Relaxed structures: ZnS

Hydrostatic pressure was applied to ZnS. The atoms and the lattice relaxed at each pressure.

ZnS (F-43m), relaxed in WC (ABINIT):
{"group": "F-43m", "cell": {"a": 5.356}, "sites": [["S", "4c", 0.25, 0.25, 0.25], ["Zn", "4a", 0, 0, 0]]}

ZnS (F-43m), at 1.5 GPa, relaxed in PBEsol (VASP):
{"group": "F-43m", "cell": {"a": 5.327}, "sites": [["S", "4c", 0.25, 0.25, 0.25], ["Zn", "4a", 0, 0, 0]]}

ZnS (F-43m), at 1.5 GPa, relaxed in WC (ABINIT):
{"group": "F-43m", "cell": {"a": 5.325}, "sites": [["S", "4c", 0.25, 0.25, 0.25], ["Zn", "4a", 0, 0, 0]]}

ZnS (F-43m), at 1.5 GPa, relaxed in AM05 (SIESTA):
{"group": "F-43m", "cell": {"a": 5.365}, "sites": [["S", "4c", 0.25, 0.25, 0.25], ["Zn", "4a", 0, 0, 0]]}

ZnS (F-43m), at 3 GPa, relaxed in PBEsol (VASP):
{"group": "F-43m", "cell": {"a": 5.297}, "sites": [["S", "4c", 0.25, 0.25, 0.25], ["Zn", "4a", 0, 0, 0]]}

ZnS (F-43m), at 3 GPa, relaxed in WC (ABINIT):
{"group": "F-43m", "cell": {"a": 5.294}, "sites": [["S", "4c", 0.25, 0.25, 0.25], ["Zn", "4a", 0, 0, 0]]}

ZnS (F-43m), at 3 GPa, relaxed in AM05 (SIESTA):
{"group": "F-43m", "cell": {"a": 5.336}, "sites": [["S", "4c", 0.25, 0.25, 0.25], ["Zn", "4a", 0, 0, 0]]}

ZnS (F-43m), at 4.5 GPa, relaxed in PBEsol (VASP):
{"group": "F-43m", "cell": {"a": 5.269}, "sites": [["S", "4c", 0.25, 0.25, 0.25], ["Zn", "4a", 0, 0, 0]]}

ZnS (F-43m), at 4.5 GPa, relaxed in WC (ABINIT):
{"group": "F-43m", "cell": {"a": 5.267}, "sites": [["S", "4c", 0.25, 0.25, 0.25], ["Zn", "4a", 0, 0, 0]]}

ZnS (F-43m), at 4.5 GPa, relaxed in AM05 (SIESTA):
{"group": "F-43m", "cell": {"a": 5.31}, "sites": [["S", "4c", 0.25, 0.25, 0.25], ["Zn", "4a", 0, 0, 0]]}
